Tetragonal YRhAu2 from first principles

The starting structure is a calculated one from the Alexandria database (agm002359441).

How was it computed?
r2SCAN: meta-GGA DFT (our DFT code), gave the structure
HSE06: hybrid DFT (our DFT code), relaxed for itself
PBEsol: plane-wave DFT (our DFT code), relaxed for itself
WC+SOC: all-electron DFT with the Wu-Cohen GGA (FLEUR), at the r2SCAN geometry

Computing times, on virtual CPUs of a shared AMD EPYC server
Method | k-points | One run
r2SCAN (our DFT code) | 10×10×9 | 39 s on 1 CPU
r2SCAN (VASP) | 10×10×9 | not given
PBEsol (our DFT code) | 10×10×9 | 26 s on 1 CPU
WC+SOC (FLEUR) | 10×10×9 | not given
TM (VASP) | 10×10×9 | not given
LAK (VASP) | 10×10×9 | not given
HSE06 (our DFT code) | 8×8×7 | 33 s on 4 CPUs
One run is the wall time to compute the 4-atom cell from scratch, at fixed geometry with those k-points, plus any analysis of its bands, orbitals and charges, which differs between methods.

HSE06 tends to make a metal's bands too wide and its moments too large, so a GGA is often nearer to measurement. The density of states is a broadened average over interpolated bands, and can be 20% or more from the value at the Fermi level itself.

Where are the atoms?
data_YRhAu2
_symmetry_space_group_name_H-M 'P4/mmm'
_symmetry_Int_Tables_number 123
_cell_length_a 4.076
_cell_length_b 4.076
_cell_length_c 4.356
_cell_angle_alpha 90
_cell_angle_beta 90
_cell_angle_gamma 90
loop_
_atom_site_label
_atom_site_fract_x
_atom_site_fract_y
_atom_site_fract_z
Y1 0 0 0
Rh1 0.5 0.5 0
Au1 0 0.5 0.5

What does the calculation predict?
Formation energy (eV/atom): r2SCAN gives −0.725, HSE06 gives −0.772, PBEsol gives −0.690
Volume per atom (Å³): r2SCAN gives 18.10, HSE06 gives 18.05, PBEsol gives 17.58
Bulk modulus (GPa): HSE06 gives 139, PBEsol gives 152
Density of states at E_F (states/eV per atom): r2SCAN gives 0.14, HSE06 gives 0.11, PBEsol gives 0.14, WC+SOC gives 0.15
Shear modulus (GPa): PBEsol gives 51
Debye temperature from elasticity (K): PBEsol gives 248
Highest phonon at Γ (cm⁻¹): HSE06 gives 187, PBEsol gives 193

It has no band gap in r2SCAN. It has none in HSE06 either. LAK in the program VASP disagrees on the volume per atom, giving 19.38 Å³.

What is known of its stability?
At 0 K, PBEsol finds no imaginary vibration at the zone centre.